Trigonal Cd9InSb2 from first principles

This crystal was modelled from Ni3In (Pm-3m) by replacing 66.7% of the In by Sb in an ordered pattern, then replacing Ni by Cd.

Method
We optimised the atoms and lattice with plane-wave r2SCAN, keeping the symmetry. For comparison we relaxed it with PBEsol and the machine-learned potential MACE-MPA-0.

Computing times, on virtual CPUs of a shared AMD EPYC server
Method | k-points | One run
r2SCAN | 7×7×5 | 2.1 min on 1 CPU
PBEsol | 7×7×5 | 73 s on 1 CPU
r2SCAN+rVV10 | 7×7×5 | 65 s on 2 CPUs
HSE06 | 7×7×5 | 2.9 min on 16 CPUs
MACE-MPA-0 | n/a | under 1 s on 1 CPU
One run is the wall time to compute the 12-atom cell from scratch, at fixed geometry with those k-points, plus any analysis of its bands, orbitals and charges, which differs between methods.

The cell's proportions changed by 22% as it relaxed. The density of states is a broadened average over interpolated bands, and can be 20% or more from the value at the Fermi level itself.

Structure
The crystal is trigonal (P-3m1). Its primitive cell in extended XYZ format, in Å:
12
Lattice="0 -4.954 -4.954 -4.954 0 -4.954 3.9274 3.9274 -3.9274" pbc="T T T"
Cd 0 -2.477 -2.477
Cd -0.328 -2.855 -7.053
Cd -0.698 1.828 -6.782
Cd -2.477 0 -2.477
Cd -2.855 -0.328 -7.053
Cd 1.828 -0.698 -6.782
Cd -2.855 -2.855 -9.58
Cd 1.828 1.828 -4.256
Cd -2.477 -2.477 -4.954
In 0 0 0
Sb -0.284 -0.284 -4.67
Sb -0.742 -0.742 -9.166

Properties
Formation energy (eV/atom): r2SCAN gives 0.057, PBEsol gives 0.061, MACE-MPA-0 gives 0.049
Volume per atom (Å³): r2SCAN gives 24.10, PBEsol gives 23.04, MACE-MPA-0 gives 24.86
Bulk modulus (GPa): PBEsol gives 54, MACE-MPA-0 gives 32
Density of states within 0.4 eV of E_F (states/eV per atom): r2SCAN gives 0.32, PBEsol gives 0.34

It has no band gap in r2SCAN. It has none in HSE06 either.

Stability
At 0 K, r2SCAN finds it unstable, with imaginary vibration at the zone centre (down to 35i cm⁻¹). In r2SCAN it is unstable against its elements.